Relaxed structures: CsHS2O7

Films of CsHS2O7 were cut with (001) or (010) faces. Each has the bulk's composition, and bare surfaces. The in-plane lattice was held at the bulk's, and all atoms relaxed.

The (001) surface of CsHS2O7 (P-1), 8.6 Å film, relaxed in HSE06:
22
Lattice="5.5049 0.015 0 -2.324 7.8122 0 0 0 20.4582" pbc="T T F"
O 2.74 2.443 6.244
O 1.5 0.4 6.757
S 2.579 1.287 7.066
Cs 3.259 5.451 7.259
O 3.814 0.603 7.417
O 0.429 3.485 7.968
H 4.824 1.212 8.393
O 2.217 1.923 8.599
S 0.858 2.609 9.011
O -0.112 1.451 9.198
O -1.557 5.753 10.165
O 1.135 3.154 10.294
O -0.309 7.455 11.26
S -1.279 6.297 11.447
O 2.867 6.998 11.859
H 0.26 7.71 12.065
O -0.85 5.422 12.491
O 3.593 0.506 13.041
Cs 1.824 3.471 13.2
S 2.504 7.635 13.392
O 0.402 0.695 13.701
O 2.344 6.479 14.214

The (001) surface of CsHS2O7 (P-1), 8.6 Å film, relaxed in PBEsol:
22
Lattice="5.4453 -0.0002 0 -2.32 7.708 0 0 0 20.4582" pbc="T T F"
O 2.722 2.382 6.228
O 1.465 0.328 6.788
S 2.549 1.235 7.083
Cs 3.2 5.291 7.331
O 3.802 0.537 7.444
O 0.396 3.451 7.926
H 4.696 1.125 8.357
O 2.214 1.903 8.623
S 0.809 2.584 9.006
O -0.148 1.412 9.197
O -1.525 5.618 10.168
O 1.084 3.164 10.29
O -0.293 7.369 11.261
S -1.25 6.198 11.452
O 2.791 6.878 11.835
H 0.308 7.657 12.101
O -0.837 5.331 12.532
O 3.523 0.537 13.014
Cs 1.805 3.49 13.127
S 2.455 7.546 13.375
O 0.413 0.746 13.67
O 2.282 6.4 14.23

The (001) surface of CsHS2O7 (P-1), 8.6 Å film, relaxed in r2SCAN:
22
Lattice="5.4214 0.0281 0 -2.2697 7.6679 0 0 0 20.4582" pbc="T T F"
O 2.708 2.362 6.229
O 1.42 0.357 6.824
S 2.534 1.226 7.085
Cs 3.124 5.305 7.303
O 3.762 0.52 7.441
O 0.348 3.395 7.954
H 4.752 1.129 8.437
O 2.214 1.928 8.628
S 0.818 2.567 9.028
O -0.108 1.367 9.248
O -1.47 5.589 10.159
O 1.077 3.159 10.299
O -0.286 7.381 11.211
S -1.211 6.181 11.43
O 2.814 6.848 11.83
H 0.276 7.647 12.021
O -0.742 5.352 12.504
O 3.536 0.588 13.017
Cs 1.904 3.47 13.155
S 2.494 7.549 13.373
O 0.456 0.722 13.635
O 2.32 6.414 14.229

The (010) surface of CsHS2O7 (P-1), 7.6 Å film, relaxed in HSE06:
22
Lattice="9.0096 0.0128 0 -1.1712 5.3782 0 0 0 20.0827" pbc="T T F"
O 1.104 1.998 6.533
O -0.068 4.134 6.584
H 2.416 1.184 6.726
O 3.337 0.772 6.82
S 0.669 3.141 7.297
O 2.165 3.833 7.638
S 2.366 5.339 8.093
O 4.912 0.016 8.442
O 0.131 2.805 8.594
Cs 6.838 5.225 8.689
O 2.548 0.283 9.07
O 6.917 2.228 11.013
Cs 1.455 2.664 11.393
O -0.847 5.072 11.489
O 4.552 2.495 11.641
S 5.927 2.55 11.99
O 6.128 4.056 12.445
S 7.624 4.748 12.786
O 6.127 1.739 13.263
H 7.048 1.327 13.357
O 8.36 0.513 13.55
O -0.649 3.742 13.499

The (010) surface of CsHS2O7 (P-1), 7.6 Å film, relaxed in PBEsol:
22
Lattice="8.8449 -0.0001 0 -1.1569 5.3209 0 0 0 20.0827" pbc="T T F"
O 1.097 1.877 6.542
O -0.07 4.042 6.572
H 2.334 1.171 6.78
O 3.296 0.744 6.893
S 0.652 3.04 7.312
O 2.164 3.709 7.692
S 2.319 5.246 8.17
O 0.072 2.692 8.606
O 3.695 5.307 8.569
Cs 6.741 5.076 8.738
O 2.438 0.207 9.134
O 6.85 2.263 10.948
Cs 1.39 2.715 11.344
O 4.436 2.484 11.514
O -0.785 5.1 11.477
S 5.812 2.545 11.912
O 5.967 4.082 12.391
S 7.479 4.751 12.771
O 5.992 1.726 13.19
H 6.954 1.299 13.302
O 8.19 0.593 13.541
O -0.644 3.749 13.511

The (010) surface of CsHS2O7 (P-1), 7.6 Å film, relaxed in r2SCAN:
22
Lattice="8.8345 -0.0984 0 -1.2147 5.2839 0 0 0 20.0827" pbc="T T F"
O 1.084 1.922 6.527
O -0.078 4.078 6.563
H 2.402 1.159 6.787
O 3.335 0.782 6.946
S 0.601 3.051 7.294
O 2.102 3.73 7.761
S 3.446 -0.036 8.235
O -0.013 2.688 8.557
O 4.791 0.047 8.7
Cs 6.636 4.923 8.772
O 2.365 0.263 9.131
O 6.885 2.081 10.952
Cs 1.399 2.704 11.311
O 4.459 2.297 11.382
O -0.787 5.038 11.525
S 5.804 2.379 11.847
O 5.933 3.897 12.321
S 7.434 4.577 12.789
O 5.915 1.562 13.137
H 6.847 1.184 13.295
O -0.721 3.648 13.52
O 8.166 0.422 13.556
